Relaxed structures: Pd6Cu2B

Biaxial strain was applied to Pd6Cu2B in the (001) plane. Positive strain is tensile. Indices refer to the conventional cell of the ordered crystal (Fm-3m). The atoms and the rest of the lattice relaxed, so that the only stress is the imposed one.

Pd6Cu2B (Fm-3m), +1% biaxial strain in the (001) plane, relaxed in r2SCAN (VASP):
{"group": "I4/mmm", "cell": {"a": 5.663, "c": 7.815}, "sites": [["B", "2a", 0, 0, 0], ["Cu", "4d", 0, 0.5, 0.25], ["Pd", "4e", 0, 0, 0.2587], ["Pd", "8h", 0.245, 0.245, 0.5]]}

Pd6Cu2B (Fm-3m), +1% biaxial strain in the (001) plane, relaxed in PBEsol (VASP):
{"group": "I4/mmm", "cell": {"a": 5.614, "c": 7.747}, "sites": [["B", "2a", 0, 0, 0], ["Cu", "4d", 0, 0.5, 0.25], ["Pd", "4e", 0, 0, 0.2594], ["Pd", "8h", 0.2444, 0.2444, 0.5]]}

Pd6Cu2B (Fm-3m), +2% biaxial strain in the (001) plane, relaxed in r2SCAN (VASP):
{"group": "I4/mmm", "cell": {"a": 5.719, "c": 7.695}, "sites": [["B", "2a", 0, 0, 0], ["Cu", "4d", 0, 0.5, 0.25], ["Pd", "4e", 0, 0, 0.2616], ["Pd", "8h", 0.2465, 0.2465, 0.5]]}

Pd6Cu2B (Fm-3m), +2% biaxial strain in the (001) plane, relaxed in PBEsol (VASP):
{"group": "I4/mmm", "cell": {"a": 5.67, "c": 7.631}, "sites": [["B", "2a", 0, 0, 0], ["Cu", "4d", 0, 0.5, 0.25], ["Pd", "4e", 0, 0, 0.2621], ["Pd", "8h", 0.2459, 0.2459, 0.5]]}

Pd6Cu2B (Fm-3m), +3% biaxial strain in the (001) plane, relaxed in r2SCAN (VASP):
{"group": "I4/mmm", "cell": {"a": 5.776, "c": 7.572}, "sites": [["B", "2a", 0, 0, 0], ["Cu", "4d", 0, 0.5, 0.25], ["Pd", "4e", 0, 0, 0.2648], ["Pd", "8h", 0.2482, 0.2482, 0.5]]}

Pd6Cu2B (Fm-3m), +3% biaxial strain in the (001) plane, relaxed in PBEsol (VASP):
{"group": "I4/mmm", "cell": {"a": 5.726, "c": 7.513}, "sites": [["B", "2a", 0, 0, 0], ["Cu", "4d", 0, 0.5, 0.25], ["Pd", "4e", 0, 0, 0.2653], ["Pd", "8h", 0.2476, 0.2476, 0.5]]}

Pd6Cu2B (Fm-3m), +3% biaxial strain in the (001) plane, other dimensions held, relaxed in r2SCAN (VASP):
{"group": "I4/mmm", "cell": {"a": 5.776, "c": 7.93}, "sites": [["B", "2a", 0, 0, 0], ["Cu", "4d", 0, 0.5, 0.25], ["Pd", "4e", 0, 0, 0.2584], ["Pd", "8h", 0.2463, 0.2463, 0.5]]}

Pd6Cu2B (Fm-3m), +3% biaxial strain in the (001) plane, other dimensions held, relaxed in PBEsol (VASP):
{"group": "I4/mmm", "cell": {"a": 5.726, "c": 7.861}, "sites": [["B", "2a", 0, 0, 0], ["Cu", "4d", 0, 0.5, 0.25], ["Pd", "4e", 0, 0, 0.2591], ["Pd", "8h", 0.2456, 0.2456, 0.5]]}
